Ir7Sn (Fm-3m)

This crystal was modelled from Ir7Ga (Fm-3m) by replacing Ga by Sn.

How was it computed?
We optimised the atoms and lattice with plane-wave r2SCAN in our DFT code, keeping the symmetry. For comparison we relaxed it with the hybrid HSE06 (our DFT code), PBEsol (our DFT code) and the machine-learned potential SevenNet-0.

Computing times, on virtual CPUs of a shared Intel Xeon server
Method | k-points | One run
r2SCAN (our DFT code) | 8×8×8 | 62 s on 1 CPU
r2SCAN (VASP) | 8×8×8 | not given
PBEsol (our DFT code) | 8×8×8 | 34 s on 1 CPU
SCAN (VASP) | 8×8×8 | not given
rMS-RPBEl (VASP) | 8×8×8 | not given
HSE06 (our DFT code) | 7×7×7 | 53 s on 8 CPUs
SevenNet-0 | n/a | 1 s on 1 CPU
One run is the wall time to compute the 8-atom cell from scratch, at fixed geometry with those k-points, plus any analysis of its bands, orbitals and charges, which differs between methods.

HSE06 tends to make a metal's bands too wide and its moments too large, so a GGA is often nearer to measurement. The density of states is a broadened average over interpolated bands, and can be 20% or more from the value at the Fermi level itself.

What does the calculation predict?
Property | r2SCAN | HSE06 | PBEsol | SevenNet-0
Formation energy (eV/atom) | 0.022 | −0.025 | 0.027 | 0.019
Volume per atom (Å³) | 14.78 | 14.57 | 14.61 | 15.17
Bulk modulus (GPa) | 330 | 346 | 337 | 306
Density of states at E_F (states/eV per atom) | 0.73 | 0.73 | 0.79 | n/a
Shear modulus (GPa) | 180 | n/a | 183 | 61
Debye temperature from elasticity (K) | 399 | n/a | 402 | 238
Highest phonon at Γ (cm⁻¹) | n/a | 227 | 224 | 138

It has no band gap in r2SCAN, and the states at the Fermi level are mainly Ir d. It has none in HSE06 either.

What is known of its stability?
At 0 K, PBEsol finds no imaginary vibration at the zone centre. In r2SCAN it is unstable against its elements.

Where are the atoms?
data_Ir7Sn
_symmetry_space_group_name_H-M 'Fm-3m'
_symmetry_Int_Tables_number 225
_cell_length_a 7.79
_cell_length_b 7.79
_cell_length_c 7.79
_cell_angle_alpha 90
_cell_angle_beta 90
_cell_angle_gamma 90
loop_
_atom_site_label
_atom_site_fract_x
_atom_site_fract_y
_atom_site_fract_z
Sn1 0 0 0.5
Ir1 0 0 0
Ir2 0 0.25 0.25